Crystal record: Au3CuCl4 (I-42m)

This crystal was derived from Ag3CuCl4 (I-42m) by replacing Ag by Au.

How was it computed?
Our DFT code relaxed the cell in PBEsol, with our DFT code's soft PAW datasets, plane waves to 420 eV, Gaussian smearing of 0.02 eV. A copy was also relaxed with the hybrid HSE06 (our DFT code) and the machine-learned potential PET-OMat-S.

Computing times, on virtual CPUs of a shared AMD EPYC server
Method | k-points | One run
PBEsol (our DFT code) | 6×6×6 | 38 s on 1 CPU
mBEEF (VASP) | 6×6×6 | not given
r2SCAN (our DFT code) | 6×6×6 | 34 s on 1 CPU
SOGGA11-X (VASP) | 3×3×3 | not given
HSE06 (our DFT code) | 3×3×3 | 66 s on 1 CPU
PET-OMat-S | n/a | under 1 s on 1 CPU
One run is the wall time to compute the 8-atom cell from scratch, at fixed geometry with those k-points, plus any analysis of its bands, orbitals and charges, which differs between methods. Semilocal runs correct the energies, forces and stresses of SOGGA11-X (VASP) and HSE06 (our DFT code) for a coarse k-mesh, and a single run's time leaves them out.

A machine-learned potential finds that this structure, once disturbed, distorts and gains at least 251 meV per atom. The HSE06 k-mesh is coarse, which can put its gap about 0.1 eV off.

Where are the atoms?
The crystal is tetragonal (I-42m). Its primitive cell in POSCAR format:
Au3CuCl4
1.0
2.8665 5.676 -2.8665
-2.8665 5.676 2.8665
2.8665 -5.676 2.8665
Cl Cu Au
4 1 3
Direct
0.1556 0.6144 0
0.3856 0.3856 0.5412
0.6144 0.1556 0
0.8444 0.8444 0.4588
0.5 0.5 0
0 0 0
0.25 0.75 0.5
0.75 0.25 0.5

What is known of its stability?
At 0 K, PBEsol finds it unstable, with imaginary vibration at the zone centre (down to 69i cm⁻¹). In PBEsol it is unstable against its elements.

What does the calculation predict?
Property | Method and value
Band gap (eV) | PBEsol gives 0.00, HSE06 gives 0.93
Formation energy (eV/atom) | PBEsol gives 0.036, HSE06 gives −0.114, PET-OMat-S gives −0.126
Volume per atom (Å³) | PBEsol gives 23.32, HSE06 gives 25.10, PET-OMat-S gives 25.18
Harmonic-mean electron mass (m_e) | HSE06 gives 0.233

It has no band gap in PBEsol. SOGGA11-X typically makes a semiconductor's gap 1.6 eV too wide. The hybrid SOGGA11-X in the program VASP disagrees on the band gap, giving 2.87 eV. Local-orbital vdW-DF2 in the program SIESTA has no result, as it relaxes the parent to another structure.